Relaxed structures: Zr2N

In Zr2N, one N atom in 8 was replaced by C, O or S. All runs used one cell of 24 atoms, in which the atoms and the lattice relaxed.

C substituting for N in Zr2N (P42/mnm), 1 in 8, relaxed in r2SCAN (VASP):
{"group": "Immm", "cell": {"a": 7.67, "b": 7.675, "c": 13.271}, "sites": [["C", "2a", 0, 0, 0], ["N", "2c", 0, 0, 0.5], ["N", "4i", 0, 0, 0.2504], ["N", "4j", 0, 0.5, 0.1238], ["N", "4j", 0, 0.5, 0.3735], ["Zr", "4e", 0.2017, 0.5, 0.5], ["Zr", "4f", 0.2042, 0.5, 0], ["Zr", "8l", 0, 0.2037, 0.3754], ["Zr", "8l", 0, 0.2039, 0.1272], ["Zr", "8m", 0.2033, 0.5, 0.2491]]}

O substituting for N in Zr2N (P42/mnm), 1 in 8, relaxed in r2SCAN (VASP):
{"group": "Immm", "cell": {"a": 7.651, "b": 7.662, "c": 13.206}, "sites": [["N", "2c", 0, 0, 0.5], ["N", "4i", 0, 0, 0.2503], ["N", "4j", 0, 0.5, 0.1236], ["N", "4j", 0, 0.5, 0.3743], ["O", "2a", 0, 0, 0], ["Zr", "4g", 0, 0.297, 0], ["Zr", "4h", 0, 0.297, 0.5], ["Zr", "8l", 0, 0.2962, 0.249], ["Zr", "8m", 0.2034, 0, 0.3747], ["Zr", "8m", 0.2065, 0, 0.1261]]}

S substituting for N in Zr2N (P42/mnm), 1 in 8, relaxed in r2SCAN (VASP):
{"group": "Immm", "cell": {"a": 7.737, "b": 7.752, "c": 13.385}, "sites": [["N", "2c", 0, 0, 0.5], ["N", "4i", 0, 0, 0.252], ["N", "4j", 0, 0.5, 0.1277], ["N", "4j", 0, 0.5, 0.3759], ["S", "2a", 0, 0, 0], ["Zr", "4g", 0, 0.3121, 0], ["Zr", "4h", 0, 0.296, 0.5], ["Zr", "8l", 0, 0.2971, 0.2492], ["Zr", "8m", 0.2026, 0, 0.3765], ["Zr", "8m", 0.2132, 0, 0.1359]]}

S substituting for N in Zr2N (P42/mnm), 1 in 8, relaxed in PBEsol (VASP):
{"group": "Immm", "cell": {"a": 7.674, "b": 7.687, "c": 13.267}, "sites": [["N", "2c", 0, 0, 0.5], ["N", "4i", 0, 0, 0.2525], ["N", "4j", 0, 0.5, 0.1277], ["N", "4j", 0, 0.5, 0.3754], ["S", "2a", 0, 0, 0], ["Zr", "4g", 0, 0.3118, 0], ["Zr", "4h", 0, 0.2964, 0.5], ["Zr", "8l", 0, 0.2967, 0.249], ["Zr", "8m", 0.2025, 0, 0.3765], ["Zr", "8m", 0.2134, 0, 0.1359]]}
